Relaxed structures: ZrVO4

One point defect at a time was put into ZrVO4: O vacancy (site 1 of 4); Zr vacancy; Ar interstitial. The perfect cell has 36 atoms. Its lattice was held, and the atoms relaxed.

ZrVO4 (C2/m), spin-polarized, relaxed in PBEsol:
{"group": "C2/m", "cell": {"a": 12.721, "b": 3.839, "c": 6.672, "beta": 107.57}, "sites": [["O", "4i", 0.0608, 0, 0.8788], ["O", "4i", 0.1295, 0, 0.5373], ["O", "4i", 0.1557, 0.5, 0.2306], ["O", "4i", 0.233, 0.5, 0.8602], ["V", "4i", 0.1939, 0, 0.7976], ["Zr", "4i", 0.1056, 0, 0.213]]}

ZrVO4 (C2/m), spin-polarized, relaxed in r2SCAN:
{"group": "C2/m", "cell": {"a": 12.773, "b": 3.86, "c": 6.694, "beta": 107.52}, "sites": [["O", "4i", 0.0608, 0, 0.88], ["O", "4i", 0.1281, 0, 0.5387], ["O", "4i", 0.1556, 0.5, 0.2342], ["O", "4i", 0.234, 0.5, 0.8606], ["V", "4i", 0.1944, 0, 0.7955], ["Zr", "4i", 0.1052, 0, 0.212]]}

A neutral O vacancy (site 1 of 4) in ZrVO4 (C2/m), 36-atom cell, spin-polarized, relaxed in HSE06:
35
Lattice="-1.9697 -3.8586 6.3668 4.3931 1.9293 6.3674 -6.3628 5.7879 -0.0006" pbc="T T T"
O -4.789 3.853 1.544
Zr -5.482 5.786 1.466
O -2.568 -0.004 2.922
O -2.395 3.877 2.864
O 0.375 0.024 3.437
O -3.516 1.971 4.765
O -3.387 5.772 4.837
Zr -3.155 -0.01 4.92
Zr -2.861 3.856 5.004
V 1.02 0.001 5.073
V -5.488 2.002 5.055
V 0.918 3.792 5.224
O -5.083 0.036 5.476
O 1.345 1.893 5.536
O -5.08 3.852 5.464
O -7.309 1.952 5.648
O -0.995 3.822 5.64
O -2.716 0.034 6.873
O -3.005 3.872 7.116
O 3.385 1.883 7.15
O 1.08 -0.011 7.299
O -5.22 1.922 7.27
O 1.153 3.88 7.295
V -4.854 0.026 7.666
V 1.501 1.912 7.655
V -4.876 3.843 7.675
Zr -1.079 3.864 7.721
O -0.472 -1.946 7.787
O -0.458 1.954 7.778
Zr -1.026 0 7.986
O -4.54 3.832 9.289
O -1.443 0.043 9.788
O -1.463 3.846 9.806
O 0.975 -0.037 11.177
Zr 1.557 -1.937 11.405

A neutral O vacancy (site 1 of 4) in ZrVO4 (C2/m), 36-atom cell, spin-polarized, relaxed in PBEsol:
35
Lattice="-1.9915 -3.8394 6.3678 4.3689 1.9197 6.3457 -6.3604 5.7591 0.022" pbc="T T T"
Zr -5.485 5.74 1.431
O -4.765 3.852 1.557
O -2.645 -0.054 2.946
O -2.421 3.853 2.939
O 0.335 -0.001 3.457
Zr -3.069 -0.003 4.934
O -3.508 1.952 4.862
O -3.503 5.741 4.855
V 0.937 -0.019 5.047
Zr -2.861 3.838 4.988
V -5.488 1.955 5.111
V 0.902 3.781 5.225
O -5.076 0.022 5.485
O 1.264 1.869 5.454
O -5.115 3.846 5.469
O -0.963 3.862 5.613
O -7.33 1.89 5.652
O -2.833 0.045 7.009
O 3.345 1.842 7.123
O -3.015 3.888 7.132
O 1.018 -0.016 7.204
O 1.173 3.869 7.241
O -5.216 1.928 7.269
V 1.47 1.922 7.582
V -4.888 3.833 7.629
V -4.8 0.041 7.656
O -0.499 1.951 7.704
O -0.515 -1.946 7.775
Zr -1.102 3.87 7.758
Zr -1.051 0.009 7.933
O -4.612 3.873 9.309
O -1.356 0.033 9.837
O -1.446 3.818 9.782
Zr 1.502 -1.938 11.341
O 0.896 -0.035 11.338

A neutral O vacancy (site 1 of 4) in ZrVO4 (C2/m), 36-atom cell, spin-polarized, relaxed in r2SCAN:
35
Lattice="-1.9963 -3.8597 6.3897 4.3901 1.9298 6.371 -6.3864 5.7895 0.0187" pbc="T T T"
Zr -5.493 5.77 1.442
O -4.774 3.862 1.587
O -2.612 -0.044 2.94
O -2.377 3.878 2.916
O 0.324 -0.002 3.456
O -3.529 1.978 4.781
O -3.488 5.765 4.828
Zr -3.116 0.008 4.954
Zr -2.885 3.866 5.031
V 0.933 -0.014 5.055
V -5.522 1.985 5.082
V 0.913 3.822 5.248
O -5.09 0.07 5.484
O 1.302 1.851 5.524
O -5.113 3.857 5.504
O -7.362 1.907 5.679
O -0.982 3.886 5.652
O -2.828 0.055 6.984
O -3.023 3.891 7.148
O 3.375 1.846 7.155
O 1.039 -0.021 7.281
O -5.241 1.93 7.302
O 1.169 3.884 7.279
V 1.482 1.903 7.639
V -4.83 0.04 7.71
V -4.912 3.854 7.694
O -0.501 -1.963 7.808
O -0.491 1.964 7.785
Zr -1.093 3.88 7.764
Zr -1.06 0.001 7.979
O -4.592 3.878 9.339
O -1.402 -0.001 9.828
O -1.518 3.871 9.817
O 0.914 -0.029 11.323
Zr 1.496 -1.955 11.418

A neutral Zr vacancy in ZrVO4 (C2/m), 36-atom cell, spin-polarized, relaxed in HSE06:
35
Lattice="-1.9697 -3.8586 6.3668 4.3931 1.9293 6.3674 -6.3628 5.7879 -0.0006" pbc="T T T"
O -4.378 3.679 1.511
O -2.629 -0.017 2.964
O -2.356 4.237 3.064
O 0.495 -0.16 3.427
V 0.795 0.045 4.924
O -3.405 1.953 4.886
O -3.617 5.778 4.903
Zr -2.967 0.009 4.998
V 0.88 3.855 5.037
O 1.138 1.81 5.145
V -5.591 1.958 5.074
Zr -2.923 3.869 5.109
O -5.105 0.11 5.345
O -7.214 1.898 5.472
O -5.131 3.797 5.472
O -0.963 -0.049 5.572
O -0.953 3.922 5.61
O -3.093 -0.097 7.129
O 3.111 1.779 7.089
O 1.131 3.482 7.114
O -2.943 3.988 7.155
O 1.082 0.073 7.336
O -4.915 2.001 7.328
Zr -1.083 -0.096 7.725
V 1.556 1.845 7.681
Zr -0.98 3.827 7.689
V -4.758 0.406 7.845
V -4.901 3.932 7.777
O -0.342 -1.885 7.853
O -0.61 1.884 7.882
O -4.439 3.895 9.389
O -1.414 0.005 9.798
O -1.291 3.965 9.82
O 0.867 -0.054 11.322
Zr 1.478 -1.978 11.404

A neutral Zr vacancy in ZrVO4 (C2/m), 36-atom cell, spin-polarized, relaxed in PBEsol:
35
Lattice="-1.9915 -3.8394 6.3678 4.3689 1.9197 6.3457 -6.3604 5.7591 0.022" pbc="T T T"
O -4.576 3.787 1.409
O -2.674 -0.017 2.994
O -2.499 4.046 2.993
O 0.466 -0.109 3.405
V 0.803 0.015 4.929
O -3.427 1.934 4.95
O -3.58 5.818 4.883
Zr -2.941 3.878 5.048
Zr -2.969 -0.03 5.054
V -5.492 1.932 5.094
V 0.851 3.684 5.063
O 0.974 1.859 5.25
O -5.095 0.068 5.492
O -7.191 1.903 5.506
O -5.118 3.825 5.457
O -1.004 -0.12 5.6
O -0.965 3.878 5.567
O 3.062 1.836 7.072
O -2.996 4.015 7.135
O -3.073 -0.101 7.166
O 1.102 3.614 7.183
O 1.091 0.046 7.337
O -4.899 2.009 7.332
Zr -1.094 -0.084 7.716
V -4.886 0.326 7.73
V 1.481 1.886 7.682
Zr -1.044 3.864 7.688
O -0.315 -1.923 7.848
O -0.597 1.886 7.789
V -4.926 3.897 7.766
O -4.469 3.887 9.372
O -1.411 0.01 9.792
O -1.253 3.878 9.781
O 0.814 -0.093 11.321
Zr 1.596 -1.953 11.462

A neutral Zr vacancy in ZrVO4 (C2/m), 36-atom cell, spin-polarized, relaxed in r2SCAN:
35
Lattice="-1.9963 -3.8597 6.3897 4.3901 1.9298 6.371 -6.3864 5.7895 0.0187" pbc="T T T"
O -4.524 3.75 1.471
O -2.66 -0.017 2.99
O -2.44 4.113 3.029
O 0.472 -0.091 3.417
V 0.783 0.083 4.937
O -3.451 1.939 4.933
O -3.64 5.799 4.917
Zr -2.976 -0.013 5.045
V -5.589 1.974 5.115
V 0.872 3.848 5.075
Zr -2.947 3.87 5.089
O 1.069 1.843 5.219
O -5.125 0.083 5.465
O -7.237 1.898 5.531
O -5.168 3.787 5.478
O -0.974 -0.076 5.596
O -0.98 3.92 5.603
O 3.095 1.815 7.1
O -3.09 -0.106 7.161
O 1.12 3.574 7.164
O -2.991 3.995 7.161
O 1.086 0.065 7.358
O -4.938 1.988 7.368
V 1.517 1.867 7.7
Zr -1.033 3.853 7.709
Zr -1.099 -0.101 7.761
V -4.861 0.343 7.804
O -0.6 1.892 7.847
V -4.927 3.914 7.82
O -0.347 -1.908 7.869
O -4.449 3.881 9.437
O -1.426 0.042 9.834
O -1.311 3.913 9.839
O 0.849 -0.074 11.349
Zr 1.517 -1.978 11.464

A neutral Ar interstitial in ZrVO4 (C2/m), 36-atom cell, spin-polarized, relaxed in HSE06:
{"group": "P-1", "cell": {"a": 7.701, "b": 7.973, "c": 8.601, "alpha": 75.83, "beta": 81.49, "gamma": 66.54}, "sites": [["Ar", "1c", 0, 0.5, 0], ["O", "2i", 0.0033, 0.8516, 0.115], ["O", "2i", 0.0047, 0.7769, 0.4221], ["O", "2i", 0.0212, 0.8551, 0.7677], ["O", "2i", 0.0692, 0.4723, 0.3101], ["O", "2i", 0.2972, 0.1605, 0.0525], ["O", "2i", 0.3098, 0.8106, 0.5675], ["O", "2i", 0.3262, 0.8875, 0.9118], ["O", "2i", 0.3278, 0.8063, 0.2211], ["O", "2i", 0.3307, 0.433, 0.7568], ["O", "2i", 0.3412, 0.5219, 0.4504], ["O", "2i", 0.3604, 0.5163, 0.1048], ["O", "2i", 0.3966, 0.1418, 0.6189], ["V", "2i", 0.1685, 0.0322, 0.0704], ["V", "2i", 0.1702, 0.6278, 0.2691], ["V", "2i", 0.4993, 0.2947, 0.5969], ["Zr", "2i", 0.1305, 0.6599, 0.6321], ["Zr", "2i", 0.2026, 0.0072, 0.7008], ["Zr", "2i", 0.4655, 0.3258, 0.9652]]}

A neutral Ar interstitial in ZrVO4 (C2/m), 36-atom cell, spin-polarized, relaxed in PBEsol:
{"group": "P-1", "cell": {"a": 7.698, "b": 7.94, "c": 8.58, "alpha": 75.9, "beta": 81.9, "gamma": 66.54}, "sites": [["Ar", "1c", 0, 0.5, 0], ["O", "2i", 0.005, 0.8501, 0.1135], ["O", "2i", 0.0091, 0.7779, 0.4197], ["O", "2i", 0.0199, 0.8542, 0.7682], ["O", "2i", 0.0669, 0.4718, 0.3117], ["O", "2i", 0.2997, 0.1607, 0.0517], ["O", "2i", 0.3108, 0.8113, 0.5673], ["O", "2i", 0.3219, 0.8864, 0.9141], ["O", "2i", 0.3264, 0.8081, 0.2226], ["O", "2i", 0.3332, 0.4328, 0.7552], ["O", "2i", 0.3435, 0.5204, 0.4483], ["O", "2i", 0.3597, 0.5155, 0.1056], ["O", "2i", 0.394, 0.1413, 0.6193], ["V", "2i", 0.1652, 0.0326, 0.0731], ["V", "2i", 0.1742, 0.6268, 0.2665], ["V", "2i", 0.4969, 0.7061, 0.4057], ["Zr", "2i", 0.1297, 0.6583, 0.6323], ["Zr", "2i", 0.2033, 0.009, 0.7008], ["Zr", "2i", 0.4642, 0.324, 0.9655]]}

A neutral Ar interstitial in ZrVO4 (C2/m), 36-atom cell, spin-polarized, relaxed in r2SCAN:
{"group": "P-1", "cell": {"a": 7.727, "b": 7.974, "c": 8.62, "alpha": 75.9, "beta": 81.82, "gamma": 66.58}, "sites": [["Ar", "1c", 0, 0.5, 0], ["O", "2i", 0.0043, 0.8506, 0.1139], ["O", "2i", 0.0063, 0.777, 0.421], ["O", "2i", 0.0212, 0.8543, 0.7681], ["O", "2i", 0.0698, 0.4704, 0.3112], ["O", "2i", 0.2989, 0.1602, 0.0544], ["O", "2i", 0.3102, 0.8106, 0.568], ["O", "2i", 0.3245, 0.8879, 0.9128], ["O", "2i", 0.3267, 0.8065, 0.2221], ["O", "2i", 0.3306, 0.4313, 0.7566], ["O", "2i", 0.3426, 0.5214, 0.4497], ["O", "2i", 0.3603, 0.5158, 0.1049], ["O", "2i", 0.3969, 0.1398, 0.6177], ["V", "2i", 0.1668, 0.0331, 0.0718], ["V", "2i", 0.1722, 0.6272, 0.2676], ["V", "2i", 0.4991, 0.7061, 0.4045], ["Zr", "2i", 0.13, 0.6589, 0.6322], ["Zr", "2i", 0.2032, 0.008, 0.7006], ["Zr", "2i", 0.465, 0.3248, 0.9654]]}
